Relaxed structures: LaYO2

In LaYO2, every La atom was replaced by Sc or Pr. Each began in the structure of LaYO2, and the atoms and the lattice relaxed within its symmetry.

LaYO2 (R-3m), relaxed in PBEsol+U (VASP):
{"group": "R-3m", "cell": {"a": 3.816, "c": 19.317}, "sites": [["La", "3a", 0, 0, 0], ["O", "6c", 0, 0, 0.3885], ["Y", "3b", 0, 0, 0.5]]}

LaYO2 (R-3m), relaxed in TM (VASP):
{"group": "R-3m", "cell": {"a": 3.849, "c": 19.419}, "sites": [["La", "3a", 0, 0, 0], ["O", "6c", 0, 0, 0.3884], ["Y", "3b", 0, 0, 0.5]]}

LaYO2 (R-3m), relaxed in HISS (our DFT code):
{"group": "R-3m", "cell": {"a": 3.864, "c": 19.346}, "sites": [["La", "3a", 0, 0, 0], ["O", "6c", 0, 0, 0.3885], ["Y", "3b", 0, 0, 0.5]]}

LaYO2 (R-3m), relaxed in HSE06 (our DFT code):
{"group": "R-3m", "cell": {"a": 3.858, "c": 19.38}, "sites": [["La", "3a", 0, 0, 0], ["O", "6c", 0, 0, 0.3886], ["Y", "3b", 0, 0, 0.5]]}

LaYO2 (R-3m), relaxed in LDA (CP2K):
{"group": "R-3m", "cell": {"a": 3.804, "c": 19.167}, "sites": [["La", "3a", 0, 0, 0], ["O", "6c", 0, 0, 0.3887], ["Y", "3b", 0, 0, 0.5]]}

ScYO2 (R-3m), relaxed in PBEsol (our DFT code):
{"group": "R-3m", "cell": {"a": 3.341, "c": 18.924}, "sites": [["O", "6c", 0, 0, 0.385], ["Sc", "3a", 0, 0, 0], ["Y", "3b", 0, 0, 0.5]]}

ScYO2 (R-3m), relaxed in PBEsol+U (VASP):
{"group": "R-3m", "cell": {"a": 3.345, "c": 18.93}, "sites": [["O", "6c", 0, 0, 0.3851], ["Sc", "3a", 0, 0, 0], ["Y", "3b", 0, 0, 0.5]]}

ScYO2 (R-3m), relaxed in TM (VASP):
{"group": "R-3m", "cell": {"a": 3.377, "c": 19.049}, "sites": [["O", "6c", 0, 0, 0.3851], ["Sc", "3a", 0, 0, 0], ["Y", "3b", 0, 0, 0.5]]}

ScYO2 (R-3m), relaxed in r2SCAN (VASP):
{"group": "R-3m", "cell": {"a": 3.364, "c": 19.165}, "sites": [["O", "6c", 0, 0, 0.3851], ["Sc", "3a", 0, 0, 0], ["Y", "3b", 0, 0, 0.5]]}

ScYO2 (R-3m), relaxed in HISS (our DFT code):
{"group": "R-3m", "cell": {"a": 3.359, "c": 19.038}, "sites": [["O", "6c", 0, 0, 0.3848], ["Sc", "3a", 0, 0, 0], ["Y", "3b", 0, 0, 0.5]]}

ScYO2 (R-3m), relaxed in HSE06 (our DFT code):
{"group": "R-3m", "cell": {"a": 3.36, "c": 19.05}, "sites": [["O", "6c", 0, 0, 0.3849], ["Sc", "3a", 0, 0, 0], ["Y", "3b", 0, 0, 0.5]]}

ScYO2 (R-3m), relaxed in LDA (CP2K):
{"group": "R-3m", "cell": {"a": 3.304, "c": 18.757}, "sites": [["O", "6c", 0, 0, 0.385], ["Sc", "3a", 0, 0, 0], ["Y", "3b", 0, 0, 0.5]]}

PrYO2 (R-3m), spin-polarized, relaxed in PBEsol (our DFT code):
{"group": "R-3m", "cell": {"a": 3.701, "c": 19.242}, "sites": [["O", "6c", 0, 0, 0.3877], ["Pr", "3a", 0, 0, 0], ["Y", "3b", 0, 0, 0.5]]}

PrYO2 (R-3m), spin-polarized, relaxed in TM (VASP):
{"group": "R-3m", "cell": {"a": 3.748, "c": 19.456}, "sites": [["O", "6c", 0, 0, 0.3884], ["Pr", "3a", 0, 0, 0], ["Y", "3b", 0, 0, 0.5]]}

PrYO2 (R-3m), spin-polarized, relaxed in HISS (our DFT code):
{"group": "R-3m", "cell": {"a": 3.782, "c": 19.335}, "sites": [["O", "6c", 0, 0, 0.3882], ["Pr", "3a", 0, 0, 0], ["Y", "3b", 0, 0, 0.5]]}

PrYO2 (R-3m), spin-polarized, relaxed in HSE06 (our DFT code):
{"group": "R-3m", "cell": {"a": 3.774, "c": 19.371}, "sites": [["O", "6c", 0, 0, 0.3883], ["Pr", "3a", 0, 0, 0], ["Y", "3b", 0, 0, 0.5]]}

ScYO2 (R-3m), held on the lattice of LaYO2, relaxed in PBEsol (our DFT code):
{"group": "R-3m", "cell": {"a": 3.819, "c": 19.317}, "sites": [["O", "6c", 0, 0, 0.384], ["Sc", "3a", 0, 0, 0], ["Y", "3b", 0, 0, 0.5]]}

ScYO2 (R-3m), held on the lattice of LaYO2, relaxed in PBEsol+U (VASP):
{"group": "R-3m", "cell": {"a": 3.816, "c": 19.317}, "sites": [["O", "6c", 0, 0, 0.384], ["Sc", "3a", 0, 0, 0], ["Y", "3b", 0, 0, 0.5]]}

ScYO2 (R-3m), held on the lattice of LaYO2, relaxed in TM (VASP):
{"group": "R-3m", "cell": {"a": 3.848, "c": 19.42}, "sites": [["O", "6c", 0, 0, 0.3837], ["Sc", "3a", 0, 0, 0], ["Y", "3b", 0, 0, 0.5]]}

ScYO2 (R-3m), held on the lattice of LaYO2, relaxed in r2SCAN (VASP):
{"group": "R-3m", "cell": {"a": 3.853, "c": 19.496}, "sites": [["O", "6c", 0, 0, 0.384], ["Sc", "3a", 0, 0, 0], ["Y", "3b", 0, 0, 0.5]]}

ScYO2 (R-3m), held on the lattice of LaYO2, relaxed in HISS (our DFT code):
{"group": "R-3m", "cell": {"a": 3.864, "c": 19.352}, "sites": [["O", "6c", 0, 0, 0.3837], ["Sc", "3a", 0, 0, 0], ["Y", "3b", 0, 0, 0.5]]}

ScYO2 (R-3m), held on the lattice of LaYO2, relaxed in HSE06 (our DFT code):
{"group": "R-3m", "cell": {"a": 3.858, "c": 19.388}, "sites": [["O", "6c", 0, 0, 0.3839], ["Sc", "3a", 0, 0, 0], ["Y", "3b", 0, 0, 0.5]]}
